Relaxed structures: PtAl

The amount of Mg in PtAl was varied, by putting it in place of one Al atom in cells of 32, 16 and 8 atoms. In each cell the atoms and the lattice relaxed.

PtAl (P213), relaxed in HSE03+SOC (our DFT code):
{"group": "P2_13", "cell": {"a": 4.871}, "sites": [["Al", "4a", 0.156, 0.656, 0.844], ["Pt", "4a", 0.1527, 0.8473, 0.3473]]}

Mg substituting for Al in PtAl (P213), 6.25% Mg, relaxed in r2SCAN (our DFT code):
{"group": "R3", "cell": {"a": 13.806, "c": 8.492}, "sites": [["Al", "9b", 0.0207, 0.8843, 0.136], ["Al", "9b", 0.0216, 0.3855, 0.1356], ["Al", "9b", 0.0321, 0.8145, 0.4687], ["Al", "9b", 0.1658, 0.8322, 0.9281], ["Al", "9b", 0.188, 0.7183, 0.4691], ["Mg", "3a", 0, 0, 0.5936], ["Pt", "3a", 0, 0, 0.9075], ["Pt", "9b", 0.0511, 0.6985, 0.6982], ["Pt", "9b", 0.0528, 0.2032, 0.7023], ["Pt", "9b", 0.1375, 0.0201, 0.3596], ["Pt", "9b", 0.1474, 0.4499, 0.6968], ["Pt", "9b", 0.1672, 0.8323, 0.2386]]}

Mg substituting for Al in PtAl (P213), 6.25% Mg, relaxed in PBEsol (our DFT code):
{"group": "R3", "cell": {"a": 13.775, "c": 8.476}, "sites": [["Al", "9b", 0.0004, 0.5012, 0.4051], ["Al", "9b", 0.0516, 0.8547, 0.1977], ["Al", "9b", 0.0522, 0.355, 0.1976], ["Al", "9b", 0.1364, 0.1157, 0.8641], ["Al", "9b", 0.148, 0.6988, 0.1979], ["Mg", "3a", 0, 0, 0.4063], ["Pt", "3a", 0, 0, 0.0929], ["Pt", "9b", 0.0014, 0.501, 0.0956], ["Pt", "9b", 0.0187, 0.6345, 0.6349], ["Pt", "9b", 0.0195, 0.1372, 0.6403], ["Pt", "9b", 0.0312, 0.2166, 0.9696], ["Pt", "9b", 0.1824, 0.4632, 0.964]]}

Mg substituting for Al in PtAl (P213), 6.25% Mg, relaxed in HSE06 (our DFT code):
{"group": "R3", "cell": {"a": 13.784, "c": 8.485}, "sites": [["Al", "9b", 0.0208, 0.8843, 0.1363], ["Al", "9b", 0.0219, 0.3857, 0.1358], ["Al", "9b", 0.032, 0.8144, 0.4687], ["Al", "9b", 0.1658, 0.8321, 0.9279], ["Al", "9b", 0.1882, 0.7185, 0.4693], ["Mg", "3a", 0, 0, 0.5934], ["Pt", "3a", 0, 0, 0.9059], ["Pt", "9b", 0.0504, 0.6994, 0.6989], ["Pt", "9b", 0.0519, 0.2038, 0.7033], ["Pt", "9b", 0.1369, 0.0186, 0.3601], ["Pt", "9b", 0.149, 0.4506, 0.6974], ["Pt", "9b", 0.1671, 0.8323, 0.2361]]}

Mg substituting for Al in PtAl (P213), 12.5% Mg, relaxed in r2SCAN (our DFT code):
{"group": "R3", "cell": {"a": 6.911, "c": 17.046}, "sites": [["Al", "3a", 0, 0, 0.2025], ["Al", "9b", 0.0998, 0.704, 0.0988], ["Al", "9b", 0.1039, 0.7116, 0.5985], ["Mg", "3a", 0, 0, 0.703], ["Pt", "3a", 0, 0, 0.0471], ["Pt", "3a", 0, 0, 0.5461], ["Pt", "9b", 0.0298, 0.2611, 0.3169], ["Pt", "9b", 0.0405, 0.2761, 0.8195]]}

Mg substituting for Al in PtAl (P213), 12.5% Mg, relaxed in PBEsol (our DFT code):
{"group": "R3", "cell": {"a": 6.894, "c": 17.018}, "sites": [["Al", "3a", 0, 0, 0.2024], ["Al", "9b", 0.0996, 0.7037, 0.0988], ["Al", "9b", 0.1038, 0.7117, 0.5986], ["Mg", "3a", 0, 0, 0.7029], ["Pt", "3a", 0, 0, 0.0476], ["Pt", "3a", 0, 0, 0.5463], ["Pt", "9b", 0.0284, 0.2602, 0.3168], ["Pt", "9b", 0.0393, 0.2754, 0.8195]]}

Mg substituting for Al in PtAl (P213), 12.5% Mg, relaxed in HSE06 (our DFT code):
{"group": "R3", "cell": {"a": 6.9, "c": 17.04}, "sites": [["Al", "3a", 0, 0, 0.7973], ["Al", "9b", 0.0376, 0.7664, 0.5679], ["Al", "9b", 0.0455, 0.771, 0.0683], ["Mg", "3a", 0, 0, 0.2971], ["Pt", "3a", 0, 0, 0.4531], ["Pt", "3a", 0, 0, 0.9516], ["Pt", "9b", 0.0963, 0.392, 0.8474], ["Pt", "9b", 0.1003, 0.4074, 0.35]]}

Mg substituting for Al in PtAl (P213), 25% Mg, relaxed in r2SCAN (our DFT code):
{"group": "R3", "cell": {"a": 6.915, "c": 8.607}, "sites": [["Al", "9b", 0.1005, 0.3922, 0.803], ["Mg", "3a", 0, 0, 0.5959], ["Pt", "3a", 0, 0, 0.9081], ["Pt", "9b", 0.0296, 0.7644, 0.3624]]}

Mg substituting for Al in PtAl (P213), 25% Mg, relaxed in PBEsol (our DFT code):
{"group": "R3", "cell": {"a": 6.896, "c": 8.598}, "sites": [["Al", "9b", 0.1003, 0.392, 0.8028], ["Mg", "3a", 0, 0, 0.5963], ["Pt", "3a", 0, 0, 0.9076], ["Pt", "9b", 0.0282, 0.7641, 0.3625]]}

Mg substituting for Al in PtAl (P213), 25% Mg, relaxed in WC (Quantum ESPRESSO):
{"group": "R3", "cell": {"a": 6.903, "c": 8.609}, "sites": [["Al", "9b", 0.1002, 0.3918, 0.8029], ["Mg", "3a", 0, 0, 0.5963], ["Pt", "3a", 0, 0, 0.9078], ["Pt", "9b", 0.0284, 0.7643, 0.3624]]}

Mg substituting for Al in PtAl (P213), 25% Mg, relaxed in HSE06 (our DFT code):
{"group": "R3", "cell": {"a": 6.904, "c": 8.616}, "sites": [["Al", "9b", 0.1008, 0.392, 0.8032], ["Mg", "3a", 0, 0, 0.5958], ["Pt", "3a", 0, 0, 0.9061], ["Pt", "9b", 0.0265, 0.7628, 0.3629]]}

Mg substituting for Al in PtAl (P213), 25% Mg, relaxed in HSE03+SOC (our DFT code):
{"group": "R3", "cell": {"a": 6.901, "c": 8.616}, "sites": [["Al", "9b", 0.1006, 0.392, 0.803], ["Mg", "3a", 0, 0, 0.5961], ["Pt", "3a", 0, 0, 0.9062], ["Pt", "9b", 0.0261, 0.7627, 0.3629]]}

Mg substituting for Al in PtAl (P213), 25% Mg, relaxed in LDA (SIESTA):
{"group": "R3", "cell": {"a": 6.855, "c": 8.544}, "sites": [["Al", "9b", 0.1002, 0.3914, 0.8029], ["Mg", "3a", 0, 0, 0.5961], ["Pt", "3a", 0, 0, 0.9078], ["Pt", "9b", 0.0285, 0.7643, 0.3625]]}
